Crystal record: Ba3RuFe2S9 (P-3m1)

Ba3RuFe2S9 was built from Ba3RuFe2O9 (P-3m1) by replacing O by S.

We optimised the atoms and lattice with plane-wave PBEsol in our DFT code, keeping the symmetry. We then ran r2SCAN (GPAW) on the result. For comparison we relaxed it with the hybrid HSE06 (our DFT code).

Computing times, on virtual CPUs of a shared AMD EPYC server
Method | k-points | One run
PBEsol (our DFT code) | 6×6×4 | 1.7 min on 1 CPU
r2SCAN (GPAW) | 6×6×4 | not given
OFR2 (VASP) | 6×6×4 | not given
HSE06 (our DFT code) | 6×6×4 | 60 s on 16 CPUs
One run is the wall time to compute the 15-atom cell from scratch, at fixed geometry with those k-points, plus any analysis of its bands, orbitals and charges, which differs between methods.

A machine-learned potential finds that this structure, once disturbed, distorts and gains at least 85 meV per atom. The formation energy's elemental references include the S8 molecule. HSE06 tends to make a metal's bands too wide and its moments too large, so a GGA is often nearer to measurement. The density of states is a broadened average over interpolated bands, and can be 20% or more from the value at the Fermi level itself. Bulk Ba3RuFe2S9 was computed with parallel spins. At its relaxed geometry under PBEsol, one antiparallel start ends about 55 meV per magnetic atom higher, and no other order was tried.

Property | PBEsol | HSE06 | r2SCAN
Formation energy (eV/atom) | −0.944 | n/a | n/a
Spin moment per atom (μB) | 0.66 | 0.92 | 0.77
Volume per atom (Å³) | 20.25 | n/a | n/a
Density of states within 0.4 eV of E_F (states/eV per atom) | 0.83 | 0.30 | 0.52

It has no band gap in PBEsol, and the states at the Fermi level are mainly S p and Fe d. It has none in HSE06 either. PBEsol+DMFT in the program w2dynamics has no result, as it moved more charge than its fixed density allows.

The crystal is trigonal (P-3m1). Its primitive cell in POSCAR format:
Ba3RuFe2S9
1.0
6.5879 0 0
-3.294 5.7053 0
0 0 8.0833
S Fe Ru Ba
9 2 1 3
Direct
0.5 0 0
0 0.5 0
0.5 0.5 0
0.1684 0.8316 0.669
0.8316 0.1684 0.331
0.1684 0.3369 0.669
0.8316 0.6631 0.331
0.6631 0.8316 0.669
0.3369 0.1684 0.331
0.3333 0.6667 0.8405
0.6667 0.3333 0.1595
0 0 0.5
0 0 0
0.3333 0.6667 0.335
0.6667 0.3333 0.665